Orthorhombic LaNi2Zn5 from first principles

The starting structure is a calculated one from the Alexandria database (agm003476065).

Structure relaxed by r2SCAN in our DFT code. Also run on that structure: the hybrid HSE06 (our DFT code). Relaxed separately: PBEsol (our DFT code) and the machine-learned potential PET-OMat-S.

Computing times, on virtual CPUs of a shared AMD EPYC server
Method | k-points | One run
r2SCAN (our DFT code) | 11×11×11 | 2.8 min on 1 CPU
r2SCAN (VASP) | 11×11×11 | not given
PBEsol (our DFT code) | 11×11×11 | 90 s on 1 CPU
mBEEF (VASP) | 11×11×11 | not given
r2SCAN+rVV10 (our DFT code) | 11×11×11 | 1.8 min on 1 CPU
HSE06 (our DFT code) | 10×10×10 | 86 s on 16 CPUs
PET-OMat-S | n/a | under 1 s on 1 CPU
One run is the wall time to compute the 8-atom cell from scratch, at fixed geometry with those k-points, plus any analysis of its bands, orbitals and charges, which differs between methods.

The properties listed below are for a state with no moment on Ni. HSE06 tends to make a metal's bands too wide and its moments too large, so a GGA is often nearer to measurement. The density of states is a broadened average over interpolated bands, and can be 20% or more from the value at the Fermi level itself.

The crystal is orthorhombic (Immm). Its primitive cell in POSCAR format:
LaNi2Zn5
1.0
-1.9475 3.58 4.6631
1.9475 -3.58 4.6631
1.9475 3.58 -4.6631
Ni Zn La
2 5 1
Direct
0.2455 0.7455 0.5
0.7545 0.2545 0.5
0.5 0 0.5
0.5242 0.3425 0.1817
0.4758 0.6575 0.8183
0.1607 0.3425 0.8183
0.8393 0.6575 0.1817
0 0 0

Formation energy (eV/atom): r2SCAN gives −0.284, PBEsol gives −0.275, PET-OMat-S gives −0.296
Volume per atom (Å³): r2SCAN gives 16.26, PBEsol gives 15.82, PET-OMat-S gives 16.78
Bulk modulus (GPa): PBEsol gives 90, PET-OMat-S gives 80
Density of states at E_F (states/eV per atom): r2SCAN gives 0.51, HSE06 gives 0.43, PBEsol gives 0.53
Shear modulus (GPa): PBEsol gives 28, PET-OMat-S gives 26
Debye temperature from elasticity (K): PBEsol gives 257, PET-OMat-S gives 246
Highest phonon at Γ (cm⁻¹): PBEsol gives 257, PET-OMat-S gives 245

It has no band gap in r2SCAN. It has none in HSE06 either.

At 0 K, PBEsol finds no imaginary vibration at the zone centre.